Monoclinic Bi2TaSbO8 from first principles

This crystal was built from BiVO4 (I41/amd) by making a 2 + 2 superlattice of V and Ta (110) planes, then replacing V by Sb.

Method
Structure relaxed by r2SCAN in the program VASP. Also run on that structure: the hybrid HSE06 (VASP). Relaxed separately: PBEsol (VASP).

Computing times, on virtual CPUs of a shared Intel Xeon server
Method | k-points | One run
r2SCAN (VASP) | 4×4×2 | not given
r2SCAN (GPAW) | 4×4×2 | 84 min on 8 CPUs
PBEsol (VASP) | 4×4×2 | not given
revTPSS (VASP) | 4×4×2 | not given
SCAN+rVV10 (VASP) | 4×4×2 | not given
LC-ωPBE (VASP) | 2×2×1 | not given
HSE06 (VASP) | 2×2×1 | not given
One run is the wall time to compute the 24-atom cell from scratch, at fixed geometry with those k-points, plus any analysis of its bands, orbitals and charges, which differs between methods.

Spin-orbit coupling is left out of the properties listed below, though the crystal holds Bi and Sb.

Structure
{"space_group": "P2/c (No. 13)", "abc_angstrom": [6.274, 10.545, 6.276], "angles": [90, 113.9, 90], "sites": [["O", "4g", 0.0904, 0.2806, 0.0279], ["O", "4g", 0.5849, 0.2187, 0.0213], ["O", "4g", 0.2289, 0.0302, 0.6731], ["O", "4g", 0.2787, 0.531, 0.3466], ["Ta", "2f", 0.5, 0.1244, 0.75], ["Sb", "2e", 0, 0.6249, 0.25], ["Bi", "2e", 0, 0.1249, 0.25], ["Bi", "2f", 0.5, 0.3742, 0.25]]}

Stability
At 0 K, the machine-learned potential SevenNet-l3i5+D3(BJ) finds no imaginary vibration at the zone centre.

Properties
Property | r2SCAN | HSE06 | PBEsol
Band gap (eV) | 2.94 | 3.73 | 2.36
Formation energy (eV/atom) | −1.796 | n/a | −1.701
Volume per atom (Å³) | 15.82 | n/a | 15.73
Harmonic-mean electron mass (m_e) | 1.132 | n/a | 1.122

In r2SCAN the gap is indirect; the valence edge is mainly O p and Bi s; the conduction edge is mainly O p and Bi p. LC-ωPBE typically makes a semiconductor's gap 4.5 eV too wide. The hybrid LC-ωPBE in the program VASP disagrees on the band gap, giving 8.86 eV.